Relaxed structures: Cu3SbSe4

In Cu3SbSe4, one Sb atom in 4 was replaced by Co or Ag. All runs used one cell of 32 atoms, in which the atoms and the lattice relaxed.

Co substituting for Sb in Cu3SbSe4 (I-42m), 1 in 4, spin-polarized, relaxed in r2SCAN (VASP):
{"group": "I-4m2", "cell": {"a": 7.92, "c": 22.422}, "sites": [["Co", "2a", 0, 0, 0], ["Cu", "4e", 0, 0, 0.251], ["Cu", "4f", 0, 0.5, 0.5038], ["Cu", "16j", 0.2416, 0.2498, 0.8783], ["Sb", "2b", 0, 0, 0.5], ["Sb", "2c", 0, 0.5, 0.25], ["Sb", "2d", 0, 0.5, 0.75], ["Se", "8i", 0, 0.2329, 0.1824], ["Se", "8i", 0, 0.2356, 0.6813], ["Se", "8i", 0, 0.2448, 0.9404], ["Se", "8i", 0, 0.2677, 0.4338]]}

Co substituting for Sb in Cu3SbSe4 (I-42m), 1 in 4, spin-polarized, relaxed in PBEsol (VASP):
{"group": "I-4m2", "cell": {"a": 7.858, "c": 22.168}, "sites": [["Co", "2a", 0, 0, 0], ["Cu", "4e", 0, 0, 0.2535], ["Cu", "4f", 0, 0.5, 0.5051], ["Cu", "16j", 0.2416, 0.2474, 0.8786], ["Sb", "2b", 0, 0, 0.5], ["Sb", "2c", 0, 0.5, 0.25], ["Sb", "2d", 0, 0.5, 0.75], ["Se", "8i", 0, 0.2271, 0.1828], ["Se", "8i", 0, 0.2354, 0.6786], ["Se", "8i", 0, 0.2376, 0.9421], ["Se", "8i", 0, 0.2729, 0.4337]]}

Ag substituting for Sb in Cu3SbSe4 (I-42m), 1 in 4, relaxed in r2SCAN (VASP):
{"group": "I-4m2", "cell": {"a": 7.977, "c": 22.45}, "sites": [["Ag", "2a", 0, 0, 0], ["Cu", "4e", 0, 0, 0.2479], ["Cu", "4f", 0, 0.5, 0.5032], ["Cu", "16j", 0.2441, 0.2534, 0.8767], ["Sb", "2b", 0, 0, 0.5], ["Sb", "2c", 0, 0.5, 0.25], ["Sb", "2d", 0, 0.5, 0.75], ["Se", "8i", 0, 0.2304, 0.6837], ["Se", "8i", 0, 0.2352, 0.181], ["Se", "8i", 0, 0.2634, 0.9348], ["Se", "8i", 0, 0.2668, 0.4336]]}

Ag substituting for Sb in Cu3SbSe4 (I-42m), 1 in 4, relaxed in PBEsol (VASP):
{"group": "I-4m2", "cell": {"a": 7.926, "c": 22.255}, "sites": [["Ag", "2a", 0, 0, 0], ["Cu", "4e", 0, 0, 0.2485], ["Cu", "4f", 0, 0.5, 0.5034], ["Cu", "16j", 0.2454, 0.2528, 0.8767], ["Sb", "2b", 0, 0, 0.5], ["Sb", "2c", 0, 0.5, 0.25], ["Sb", "2d", 0, 0.5, 0.75], ["Se", "8i", 0, 0.2278, 0.6824], ["Se", "8i", 0, 0.2317, 0.1807], ["Se", "8i", 0, 0.2623, 0.9348], ["Se", "8i", 0, 0.271, 0.4331]]}
